Relaxed structures: LiZn

The outermost plane of Li on both faces of a (111) film of LiZn was replaced by Mg, Cu or Pd. The film has 16 atoms in its cell. They relaxed, at the in-plane lattice that an earlier step gave it.

A (111) film of LiZn, about 14 Å thick, relaxed in PBE (GPAW):
16
Lattice="4.3617 0 0 -2.1808 3.7773 0 0 0 26.3549" pbc="T T F"
Li 0 2.518 6.45
Zn 0 0 7.573
Zn 2.181 1.259 8.097
Li 0 2.518 9.154
Li 0 0 10.157
Zn 2.181 1.259 10.874
Zn 0 2.518 11.852
Li 0 0 12.792
Li 2.181 1.259 13.563
Zn 0 2.518 14.503
Zn 0 0 15.481
Li 2.181 1.259 16.198
Li 0 2.518 17.201
Zn 0 0 18.258
Zn 2.181 1.259 18.782
Li 0 2.518 19.905

A (111) film of LiZn, about 14 Å thick, with Mg for the outermost Li, relaxed in PBE (GPAW):
16
Lattice="4.3617 0 0 -2.1808 3.7773 0 0 0 26.4434" pbc="T T F"
Mg 0 2.518 6.476
Zn 0 0 7.562
Zn 2.181 1.259 8.134
Li 0 2.518 9.261
Li 0 0 10.19
Zn 2.181 1.259 10.967
Zn 0 2.518 11.897
Li 0 0 12.813
Li 2.181 1.259 13.63
Zn 0 2.518 14.547
Zn 0 0 15.477
Li 2.181 1.259 16.254
Li 0 2.518 17.183
Zn 0 0 18.31
Zn 2.181 1.259 18.881
Mg 0 2.518 19.968

A (111) film of LiZn, about 14 Å thick, with Cu for the outermost Li, relaxed in PBE (GPAW):
16
Lattice="4.3617 0 0 -2.1808 3.7773 0 0 0 26.4434" pbc="T T F"
Cu 0 2.518 7.093
Zn 0 0 7.316
Zn 2.181 1.259 8.038
Li 0 2.518 9.399
Li 0 0 10.042
Zn 2.181 1.259 10.971
Zn 0 2.518 11.929
Li 0 0 12.735
Li 2.181 1.259 13.709
Zn 0 2.518 14.515
Zn 0 0 15.472
Li 2.181 1.259 16.401
Li 0 2.518 17.044
Zn 0 0 18.406
Zn 2.181 1.259 19.127
Cu 0 2.518 19.35

A (111) film of LiZn, about 14 Å thick, with Pd for the outermost Li, relaxed in PBE (GPAW):
16
Lattice="4.3617 0 0 -2.1808 3.7773 0 0 0 26.4434" pbc="T T F"
Zn 0 0 7.005
Pd 0 2.518 7.125
Zn 2.181 1.259 8.099
Li 0 2.518 9.487
Li 0 0 9.826
Zn 2.181 1.259 10.996
Zn 0 2.518 11.944
Li 0 0 12.648
Li 2.181 1.259 13.795
Zn 0 2.518 14.5
Zn 0 0 15.448
Li 2.181 1.259 16.618
Li 0 2.518 16.957
Zn 0 0 18.344
Pd 0 2.518 19.319
Zn 2.181 1.259 19.438
